Relaxed structures: Sn2S3Se

Biaxial strain was applied to Sn2S3Se in the (001) plane. Positive strain is tensile. Indices refer to the conventional cell of the ordered crystal (P-1). The atoms and the rest of the lattice relaxed, so that the only stress is the imposed one.

Sn2S3Se (P-1), relaxed in r2SCAN+D3(BJ) (VASP):
{"group": "P-1", "cell": {"a": 6.48, "b": 7.398, "c": 7.399, "alpha": 60.02, "beta": 89.58, "gamma": 73.01}, "sites": [["S", "2i", 0.2367, 0.0036, 0.8712], ["S", "2i", 0.2371, 0.5035, 0.8721], ["S", "2i", 0.2379, 0.0037, 0.3722], ["Se", "2i", 0.2629, 0.4939, 0.3756], ["Sn", "2i", 0.0008, 0.2488, 0.0019], ["Sn", "2i", 0.0011, 0.7521, 0.5]]}

Sn2S3Se (P-1), relaxed in rev-vdW-DF2 (VASP):
{"group": "P-1", "cell": {"a": 6.453, "b": 7.453, "c": 7.454, "alpha": 60.02, "beta": 89.58, "gamma": 72.81}, "sites": [["S", "2i", 0.2414, 0.0019, 0.8719], ["S", "2i", 0.242, 0.502, 0.873], ["S", "2i", 0.2426, 0.0022, 0.3731], ["Se", "2i", 0.2688, 0.4917, 0.3764], ["Sn", "2i", 0.001, 0.2486, 0.0019], ["Sn", "2i", 0.0014, 0.7519, 0.5]]}

Sn2S3Se (P-1), -1.2% biaxial strain in the (001) plane, relaxed in r2SCAN+D3(BJ) (VASP):
{"group": "P-1", "cell": {"a": 6.402, "b": 7.31, "c": 7.4, "alpha": 60.42, "beta": 89.28, "gamma": 73.02}, "sites": [["S", "2i", 0.2397, 0.0042, 0.8688], ["S", "2i", 0.24, 0.5038, 0.8699], ["S", "2i", 0.2408, 0.0042, 0.3699], ["Se", "2i", 0.266, 0.4946, 0.3726], ["Sn", "2i", 0.0008, 0.2486, 0.0021], ["Sn", "2i", 0.0011, 0.7519, 0.5]]}

Sn2S3Se (P-1), -1.2% biaxial strain in the (001) plane, relaxed in rev-vdW-DF2 (VASP):
{"group": "P-1", "cell": {"a": 6.376, "b": 7.364, "c": 7.456, "alpha": 60.43, "beta": 89.26, "gamma": 72.81}, "sites": [["S", "2i", 0.2445, 0.0025, 0.8693], ["S", "2i", 0.245, 0.5023, 0.8706], ["S", "2i", 0.2455, 0.0027, 0.3706], ["Se", "2i", 0.272, 0.4925, 0.3731], ["Sn", "2i", 0.001, 0.2485, 0.0021], ["Sn", "2i", 0.0014, 0.7517, 0.5]]}

Sn2S3Se (P-1), -2.4% biaxial strain in the (001) plane, relaxed in r2SCAN+D3(BJ) (VASP):
{"group": "P-1", "cell": {"a": 6.324, "b": 7.221, "c": 7.402, "alpha": 60.82, "beta": 89.04, "gamma": 73.02}, "sites": [["S", "2i", 0.2429, 0.0045, 0.8666], ["S", "2i", 0.2431, 0.5039, 0.8679], ["S", "2i", 0.2438, 0.0045, 0.3679], ["Se", "2i", 0.2692, 0.495, 0.3698], ["Sn", "2i", 0.001, 0.2484, 0.0023], ["Sn", "2i", 0.0013, 0.7516, 0.5001]]}

Sn2S3Se (P-1), -2.4% biaxial strain in the (001) plane, relaxed in rev-vdW-DF2 (VASP):
{"group": "P-1", "cell": {"a": 6.298, "b": 7.274, "c": 7.46, "alpha": 60.85, "beta": 89.04, "gamma": 72.81}, "sites": [["S", "2i", 0.2476, 0.0029, 0.867], ["S", "2i", 0.248, 0.5023, 0.8685], ["S", "2i", 0.2484, 0.0031, 0.3684], ["Se", "2i", 0.2753, 0.4929, 0.3702], ["Sn", "2i", 0.001, 0.2483, 0.0023], ["Sn", "2i", 0.0014, 0.7514, 0.5]]}

Sn2S3Se (P-1), -3.6% biaxial strain in the (001) plane, relaxed in r2SCAN+D3(BJ) (VASP):
{"group": "P-1", "cell": {"a": 6.246, "b": 7.132, "c": 7.406, "alpha": 61.24, "beta": 88.9, "gamma": 73.02}, "sites": [["S", "2i", 0.2461, 0.0046, 0.8648], ["S", "2i", 0.2462, 0.5038, 0.8663], ["S", "2i", 0.2468, 0.0046, 0.3661], ["Se", "2i", 0.2724, 0.4953, 0.3674], ["Sn", "2i", 0.001, 0.2482, 0.0024], ["Sn", "2i", 0.0013, 0.7514, 0.5001]]}

Sn2S3Se (P-1), -3.6% biaxial strain in the (001) plane, relaxed in rev-vdW-DF2 (VASP):
{"group": "P-1", "cell": {"a": 6.221, "b": 7.185, "c": 7.466, "alpha": 61.27, "beta": 88.92, "gamma": 72.81}, "sites": [["S", "2i", 0.2508, 0.0033, 0.8649], ["S", "2i", 0.2512, 0.5021, 0.8669], ["S", "2i", 0.2514, 0.0034, 0.3666], ["Se", "2i", 0.2787, 0.493, 0.3676], ["Sn", "2i", 0.0011, 0.248, 0.0026], ["Sn", "2i", 0.0019, 0.751, 0.5]]}

Sn2S3Se (P-1), -3.6% biaxial strain in the (001) plane, other dimensions held, relaxed in r2SCAN+D3(BJ) (VASP):
{"group": "P-1", "cell": {"a": 6.246, "b": 7.132, "c": 7.328, "alpha": 60.89, "beta": 89.6, "gamma": 73.01}, "sites": [["S", "2i", 0.248, 0.0018, 0.869], ["S", "2i", 0.2484, 0.5015, 0.8706], ["S", "2i", 0.2489, 0.0021, 0.3705], ["Se", "2i", 0.2739, 0.4924, 0.3719], ["Sn", "2i", 0.0016, 0.7513, 0.5001], ["Sn", "2i", 0.0017, 0.2482, 0.0024]]}

Sn2S3Se (P-1), -3.6% biaxial strain in the (001) plane, other dimensions held, relaxed in rev-vdW-DF2 (VASP):
{"group": "P-1", "cell": {"a": 6.221, "b": 7.185, "c": 7.382, "alpha": 60.9, "beta": 89.6, "gamma": 72.81}, "sites": [["S", "2i", 0.2527, 0.0002, 0.8693], ["S", "2i", 0.2535, 0.4998, 0.8713], ["S", "2i", 0.2536, 0.0009, 0.3712], ["Se", "2i", 0.2801, 0.4902, 0.3721], ["Sn", "2i", 0.0021, 0.2479, 0.0026], ["Sn", "2i", 0.0023, 0.7509, 0.5001]]}
